Relaxed structures: TaSbV2O10

Biaxial strain was applied to TaSbV2O10 in the (001) plane. Positive strain is tensile. Indices refer to the conventional cell of the ordered crystal (P4). The atoms and the rest of the lattice relaxed, so that the only stress is the imposed one.

TaSbV2O10 (P4), -1.6% biaxial strain in the (001) plane, relaxed in PBEsol (VASP):
{"group": "P4", "cell": {"a": 6.625, "c": 3.926}, "sites": [["O", "1a", 0, 0, 0.7566], ["O", "1b", 0.5, 0.5, 0.2543], ["O", "4d", 0.0588, 0.2948, 0.2508], ["O", "4d", 0.2067, 0.5564, 0.7377], ["Sb", "1a", 0, 0, 0.2538], ["Ta", "1b", 0.5, 0.5, 0.7864], ["V", "2c", 0, 0.5, 0.4975]]}

TaSbV2O10 (P4), -0.8% biaxial strain in the (001) plane, relaxed in PBEsol (VASP):
{"group": "P4", "cell": {"a": 6.679, "c": 3.92}, "sites": [["O", "1a", 0, 0, 0.759], ["O", "1b", 0.5, 0.5, 0.2517], ["O", "4d", 0.0522, 0.294, 0.2519], ["O", "4d", 0.2074, 0.5499, 0.7369], ["Sb", "1a", 0, 0, 0.2566], ["Ta", "1b", 0.5, 0.5, 0.7821], ["V", "2c", 0, 0.5, 0.4976]]}

TaSbV2O10 (P4), +0.8% biaxial strain in the (001) plane, relaxed in PBEsol (VASP):
{"group": "P4", "cell": {"a": 6.787, "c": 3.91}, "sites": [["O", "1a", 0, 0, 0.7634], ["O", "1b", 0.5, 0.5, 0.247], ["O", "4d", 0.035, 0.2927, 0.2539], ["O", "4d", 0.2088, 0.5332, 0.7355], ["Sb", "1a", 0, 0, 0.2618], ["Ta", "1b", 0.5, 0.5, 0.7741], ["V", "2c", 0, 0.5, 0.4979]]}

TaSbV2O10 (P4), +1.6% biaxial strain in the (001) plane, relaxed in PBEsol (VASP):
{"group": "P4", "cell": {"a": 6.841, "c": 3.906}, "sites": [["O", "1a", 0, 0, 0.7654], ["O", "1b", 0.5, 0.5, 0.2447], ["O", "4d", 0.0219, 0.292, 0.2549], ["O", "4d", 0.2094, 0.5207, 0.7348], ["Sb", "1a", 0, 0, 0.2642], ["Ta", "1b", 0.5, 0.5, 0.7704], ["V", "2c", 0, 0.5, 0.4982]]}

TaSbV2O10 (P4), +1.6% biaxial strain in the (001) plane, other dimensions held, relaxed in PBEsol (VASP):
{"group": "P4", "cell": {"a": 6.841, "c": 3.915}, "sites": [["O", "1a", 0, 0, 0.7657], ["O", "1b", 0.5, 0.5, 0.2441], ["O", "4d", 0.0217, 0.292, 0.2553], ["O", "4d", 0.2095, 0.5205, 0.7343], ["Sb", "1a", 0, 0, 0.2644], ["Ta", "1b", 0.5, 0.5, 0.7713], ["V", "2c", 0, 0.5, 0.4982]]}
